Relaxed structures: Ti4TaN4

Films of Ti4TaN4 with (100) faces were cut to different thicknesses. Each has the bulk's composition, and bare surfaces. Indices refer to the conventional cell of the ordered crystal (I4/m). The in-plane lattice was held at the bulk's, and all atoms relaxed.

Ti4TaN4 (I4/m), relaxed in PBEsol:
{"group": "I4/m", "cell": {"a": 6.648, "c": 4.251}, "sites": [["N", "8h", 0.1015, 0.6971, 0], ["Ta", "2a", 0, 0, 0], ["Ti", "8h", 0.1027, 0.692, 0.5]]}

The (100) surface of Ti4TaN4 (I4/m), 6.6 Å film, relaxed in r2SCAN:
18
Lattice="6.6817 0 0 0 4.2835 0 0 0 18.9448" pbc="T T F"
N 6.214 0 6.47
Ti 6.25 2.142 6.59
N 1.451 2.142 7.056
Ti 1.341 0 7.249
Ta 3.304 2.142 7.969
Ti 5.293 0 8.375
N 5.343 2.142 8.388
N 0.669 0 9.099
Ti 0.615 2.142 9.096
Ti 2.726 0 9.849
N 2.672 2.142 9.846
N 4.68 0 10.557
Ti 4.729 2.142 10.57
Ta 0.037 0 10.976
Ti 2 2.142 11.696
N 1.89 0 11.888
Ti 3.772 0 12.355
N 3.808 2.142 12.474

The (100) surface of Ti4TaN4 (I4/m), 6.6 Å film, relaxed in PBEsol:
18
Lattice="6.6482 0 0 0 4.2508 0 0 0 18.9448" pbc="T T F"
N 6.157 0 6.489
Ti 6.184 2.125 6.617
N 1.426 2.125 7.066
Ti 1.31 0 7.256
Ta 3.286 2.125 7.956
Ti 5.293 0 8.417
N 5.32 2.125 8.424
N 0.663 0 9.11
Ti 0.626 2.125 9.085
N 2.661 2.125 9.835
Ti 2.698 0 9.86
N 4.653 0 10.521
Ti 4.679 2.125 10.528
Ta 0.038 0 10.989
Ti 2.014 2.125 11.689
N 1.898 0 11.878
Ti 3.788 0 12.328
N 3.815 2.125 12.456

The (100) surface of Ti4TaN4 (I4/m), 10.0 Å film, relaxed in r2SCAN:
27
Lattice="6.6817 0 0 0 4.2835 0 0 0 22.2689" pbc="T T F"
N 6.191 0 6.462
Ti 6.223 2.142 6.588
N 1.403 2.142 7.091
Ti 1.319 0 7.264
Ta 3.28 2.142 7.926
Ti 5.332 0 8.372
N 5.341 2.142 8.402
N 0.653 0 9.119
Ti 0.631 2.142 9.126
Ti 2.707 0 9.831
N 2.666 2.142 9.832
N 4.673 0 10.455
Ti 4.675 2.142 10.468
Ta 0 0 11.134
N 2.009 0 11.814
Ti 2.006 2.142 11.801
Ti 3.974 0 12.438
N 4.016 2.142 12.437
Ti 6.051 2.142 13.143
N 6.028 0 13.15
Ti 1.35 0 13.896
N 1.341 2.142 13.867
Ta 3.402 2.142 14.343
Ti 5.363 0 15.005
N 5.279 2.142 15.178
Ti 0.459 2.142 15.681
N 0.491 0 15.807

The (100) surface of Ti4TaN4 (I4/m), 10.0 Å film, relaxed in PBEsol:
27
Lattice="6.6482 0 0 0 4.2508 0 0 0 22.2689" pbc="T T F"
N 6.129 0 6.486
Ti 6.162 2.125 6.619
N 1.385 2.125 7.099
Ti 1.291 0 7.268
Ta 3.262 2.125 7.926
Ti 5.328 0 8.423
N 5.313 2.125 8.434
N 0.654 0 9.127
Ti 0.639 2.125 9.12
N 2.651 2.125 9.828
Ti 2.667 0 9.871
N 4.647 0 10.451
Ti 4.635 2.125 10.454
Ta 0 0 11.134
N 2.002 0 11.818
Ti 2.014 2.125 11.815
Ti 3.981 0 12.398
N 3.997 2.125 12.441
N 5.994 0 13.142
Ti 6.009 2.125 13.149
Ti 1.32 0 13.846
N 1.335 2.125 13.835
Ta 3.386 2.125 14.343
Ti 5.357 0 15.001
N 5.264 2.125 15.17
Ti 0.486 2.125 15.65
N 0.519 0 15.783

The (100) surface of Ti4TaN4 (I4/m), 13.3 Å film, relaxed in r2SCAN:
36
Lattice="6.6817 0 0 0 4.2835 0 0 0 25.593" pbc="T T F"
N 6.192 0 6.457
Ti 6.224 2.142 6.579
N 1.402 2.142 7.085
Ti 1.32 0 7.258
Ta 3.284 2.142 7.92
Ti 5.331 0 8.366
N 5.344 2.142 8.395
N 0.655 0 9.11
Ti 0.625 2.142 9.113
Ti 2.705 0 9.841
N 2.67 2.142 9.823
N 4.661 0 10.451
Ti 4.677 2.142 10.459
Ta 6.671 0 11.116
N 2.013 0 11.809
Ti 2.047 2.142 11.788
Ti 4.01 0 12.45
N 4.016 2.142 12.444
N 6.006 0 13.149
Ti 6.012 2.142 13.143
Ti 1.294 0 13.805
N 1.328 2.142 13.784
Ta 3.352 2.142 14.477
Ti 5.345 0 15.134
N 5.361 2.142 15.142
N 0.671 0 15.77
Ti 0.636 2.142 15.752
Ti 2.716 0 16.48
N 2.686 2.142 16.483
N 4.679 0 17.198
Ti 4.692 2.142 17.227
Ta 0.057 0 17.674
Ti 2.02 2.142 18.335
N 1.939 0 18.508
Ti 3.798 0 19.014
N 3.831 2.142 19.136

The (100) surface of Ti4TaN4 (I4/m), 13.3 Å film, relaxed in PBEsol:
36
Lattice="6.6482 0 0 0 4.2508 0 0 0 25.593" pbc="T T F"
N 6.134 0 6.488
Ti 6.167 2.125 6.618
N 1.387 2.125 7.103
Ti 1.294 0 7.27
Ta 3.269 2.125 7.928
Ti 5.33 0 8.422
N 5.32 2.125 8.435
N 0.655 0 9.129
Ti 0.637 2.125 9.12
N 2.657 2.125 9.829
Ti 2.671 0 9.878
N 4.638 0 10.459
Ti 4.636 2.125 10.458
Ta 6.639 0 11.128
N 2.001 0 11.819
Ti 2.051 2.125 11.808
Ti 4.006 0 12.429
N 4.001 2.125 12.444
N 5.971 0 13.149
Ti 5.966 2.125 13.164
Ti 1.273 0 13.785
N 1.323 2.125 13.774
Ta 3.333 2.125 14.465
Ti 5.337 0 15.135
N 5.334 2.125 15.134
Ti 0.653 2.125 15.715
N 0.667 0 15.764
Ti 2.687 0 16.473
N 2.669 2.125 16.464
N 4.652 0 17.158
Ti 4.643 2.125 17.171
Ta 0.055 0 17.665
Ti 2.03 2.125 18.323
N 1.938 0 18.49
Ti 3.805 0 18.975
N 3.838 2.125 19.105
